Relaxed structures: CdZnSnO4

In CdZnSnO4 at 4 GPa, every Sn atom was replaced by Si or Ge. Each began in the structure of CdZnSnO4, and the atoms and the lattice relaxed at 4 GPa within its symmetry.

CdZnSiO4 (Pmc21), at 4 GPa, relaxed in PBE (VASP):
{"group": "Pmc2_1", "cell": {"a": 2.859, "b": 5.216, "c": 9.511}, "sites": [["Cd", "2b", 0.5, 0.198, 0.8231], ["O", "2a", 0, 0.1408, 0.3236], ["O", "2a", 0, 0.4092, 0.6692], ["O", "2b", 0.5, 0.0387, 0.5505], ["O", "2b", 0.5, 0.466, 0.4584], ["Si", "2a", 0, 0.2614, 0.5002], ["Zn", "2b", 0.5, 0.2962, 0.175]]}

CdZnGeO4 (Pmc21), at 4 GPa, relaxed in PBE (VASP):
{"group": "Pmc2_1", "cell": {"a": 2.984, "b": 5.299, "c": 9.602}, "sites": [["Cd", "2b", 0.5, 0.1903, 0.8213], ["Ge", "2a", 0, 0.2592, 0.5004], ["O", "2a", 0, 0.1394, 0.3134], ["O", "2a", 0, 0.4093, 0.6795], ["O", "2b", 0.5, 0.0243, 0.5495], ["O", "2b", 0.5, 0.4821, 0.4623], ["Zn", "2b", 0.5, 0.3054, 0.1735]]}
